Relaxed structures: SrCuP

In SrCuP, one Cu atom in 8 was replaced by Mn, Zn or Pb. All runs used one cell of 24 atoms, in which the atoms and the lattice relaxed.

Mn substituting for Cu in SrCuP (P63/mmc), 1 in 8, spin-polarized, relaxed in PBEsol (VASP):
{"group": "P-6m2", "cell": {"a": 8.118, "c": 8.548}, "sites": [["Cu", "1d", "1/3", "2/3", 0.5], ["Cu", "3j", 0.0014, 0.5007, 0], ["Cu", "3k", 0.3331, 0.1665, 0.5], ["Mn", "1a", 0, 0, 0], ["P", "1b", 0, 0, 0.5], ["P", "1c", "1/3", "2/3", 0], ["P", "3j", 0.3359, 0.1679, 0], ["P", "3k", 0.5004, 0.0007, 0.5], ["Sr", "2i", "2/3", "1/3", 0.2522], ["Sr", "6n", 0.1665, 0.3331, 0.2532]]}

Zn substituting for Cu in SrCuP (P63/mmc), 1 in 8, relaxed in PBEsol (VASP):
{"group": "P-6m2", "cell": {"a": 8.103, "c": 8.553}, "sites": [["Cu", "1d", "1/3", "2/3", 0.5], ["Cu", "3j", 0.0026, 0.5013, 0], ["Cu", "3k", 0.333, 0.1665, 0.5], ["P", "1b", 0, 0, 0.5], ["P", "1c", "1/3", "2/3", 0], ["P", "3j", 0.3384, 0.1692, 0], ["P", "3k", 0.5003, 0.0006, 0.5], ["Sr", "2i", "2/3", "1/3", 0.2536], ["Sr", "6n", 0.1684, 0.3367, 0.2546], ["Zn", "1a", 0, 0, 0]]}

Pb substituting for Cu in SrCuP (P63/mmc), 1 in 8, relaxed in PBEsol (VASP):
{"group": "P3m1", "cell": {"a": 8.196, "c": 8.707}, "sites": [["Cu", "1b", "1/3", "2/3", 0.754], ["Cu", "3d", 0.0061, 0.5031, 0.2479], ["Cu", "3d", 0.3303, 0.1652, 0.7498], ["P", "1a", 0, 0, 0.7568], ["P", "1b", "1/3", "2/3", 0.2539], ["P", "3d", 0.0001, 0.5, 0.7485], ["P", "3d", 0.3709, 0.1854, 0.2329], ["Pb", "1a", 0, 0, 0.2818], ["Sr", "1c", "2/3", "1/3", 0.5063], ["Sr", "1c", "2/3", "1/3", 0.9783], ["Sr", "3d", 0.1667, 0.3335, 0.9956], ["Sr", "3d", 0.1714, 0.3429, 0.513]]}
